Computed properties of TaVMo2Mn2Ge2 (P-4m2)

TaVMo2Mn2Ge2 was modelled from VCrMnGe (F-43m) by replacing Cr by Mo, then making a 1 + 1 superlattice of V and Ta (001) planes.

The geometry is from PBEsol (VASP, 500 eV cutoff) under symmetry constraints. Values from the machine-learned potential PET-OMat-S follow a separate relaxation.

Computing times, on virtual CPUs of a shared Intel Xeon server
Method | k-points | One run
PBEsol (VASP) | 8×8×6 | not given
r2SCAN (GPAW) | 8×8×6 | 6 min on 8 CPUs
TM (VASP) | 8×8×6 | not given
PET-OMat-S | n/a | under 1 s on 1 CPU
PBEsol+DMFT (w2dynamics) | 8×8×6 | not given
One run is the wall time to compute the 8-atom cell from scratch, at fixed geometry with those k-points, plus any analysis of its bands, orbitals and charges, which differs between methods. DMFT's k-points and times are for primitive cells, which can have fewer atoms, and one run covers its bands and all the iterations of its loop.

The formation energy's elemental references include antiferromagnetic fcc Mn. The density of states is a broadened average over interpolated bands, and can be 20% or more from the value at the Fermi level itself. The spins were started parallel, and another order may lie lower.

The crystal is tetragonal (P-4m2). Its primitive cell in JSON:
{"lattice_angstrom": [[4.2716, 0.0, 0.0], [0.0, 4.2716, 0.0], [0.0, 0.0, 6.0547]], "species": ["Ta", "V", "Mo", "Mo", "Mn", "Mn", "Ge", "Ge"], "fractional": [[0.0, 0.0, 0.0], [0.5, 0.5, 0.5], [0.0, 0.5, 0.26], [0.5, 0.0, 0.74], [0.5, 0.0, 0.2561], [0.0, 0.5, 0.7439], [0.5, 0.5, 0.0], [0.0, 0.0, 0.5]]}

Property | Method and value
Formation energy (eV/atom) | PBEsol gives −0.080, PET-OMat-S gives −0.060
Spin moment per atom (μB) | PBEsol gives 0.45
Volume per atom (Å³) | PBEsol gives 13.81, PET-OMat-S gives 14.36
Bulk modulus (GPa) | PET-OMat-S gives 179
Density of states within 0.4 eV of E_F (states/eV per atom) | PBEsol gives 0.83

It has no band gap in PBEsol, and the states at the Fermi level are mainly Mn d and Mo d. Dynamical mean-field theory (PBEsol+DMFT in w2dynamics; U = 6 eV and J = 0.76 eV on Mn d; U = 3.2 eV and J = 0.53 eV on Mo d; U = 4.9 eV and J = 0.64 eV on V d) describes the paramagnet at 600 K. Such results depend on U and J. The paramagnet is a metal whose quasiparticles are damped, so its mass enhancement is rough. It has a mass enhancement of 2.0 and unscreened d moments of up to 1.3 μB.

At 0 K, PET-OMat-S finds no imaginary vibration in a supercell of 64 atoms.